Pd5TlSb (P4/mmm)

This crystal was derived from Pd5InSb (P4/mmm) by replacing In by Tl.

We optimised the atoms and lattice with plane-wave r2SCAN in VASP, keeping the symmetry. For comparison we relaxed it with PBEsol (VASP), the machine-learned potential PET-OMAD-S and BEEF-vdW (VASP).

Computing times, on virtual CPUs of a shared Intel Xeon server
Method | k-points | One run
r2SCAN (VASP) | 10×10×5 | 3.4 min on 2 CPUs
PBEsol (VASP) | 10×10×5 | 98 s on 1 CPU
BEEF-vdW (VASP) | 10×10×5 | 2.9 min on 1 CPU
revTPSS (VASP) | 10×10×5 | 7.1 min on 1 CPU
HSE06 (VASP) | 8×8×4 | 17 min on 16 CPUs
PET-OMAD-S | n/a | under 1 s on 1 CPU
One run is the wall time to compute the 7-atom cell from scratch, at fixed geometry with those k-points, plus any analysis of its bands, orbitals and charges, which differs between methods. HSE06 (VASP) takes its exact exchange from every second k-point along each axis.

BEEF-vdW is a GGA with nonlocal correlation for dispersion forces, fitted with surface chemistry in mind. The density of states is a broadened average over interpolated bands, and can be 20% or more from the value at the Fermi level itself.

data_Pd5TlSb
_symmetry_space_group_name_H-M 'P4/mmm'
_symmetry_Int_Tables_number 123
_cell_length_a 4.106
_cell_length_b 4.106
_cell_length_c 7.341
_cell_angle_alpha 90
_cell_angle_beta 90
_cell_angle_gamma 90
loop_
_atom_site_label
_atom_site_fract_x
_atom_site_fract_y
_atom_site_fract_z
Pd1 0 0 0
Pd2 0 0.5 0.2747
Tl1 0.5 0.5 0
Sb1 0 0 0.5

At 0 K, PET-OMAD-S finds no imaginary vibration in a supercell of 28 atoms.

Method | Formation energy (eV/atom) | Volume per atom (Å³) | Bulk modulus (GPa) | Density of states at E_F (states/eV per atom)
r2SCAN | −0.369 | 17.68 | n/a | 0.19
PBEsol | −0.346 | 17.21 | n/a | 0.19
PET-OMAD-S | −0.339 | 17.22 | 147 | n/a
BEEF-vdW | −0.324 | 18.60 | n/a | 0.22

It has no band gap in r2SCAN, and the states at the Fermi level are mainly Pd d. It has none in HSE06 either.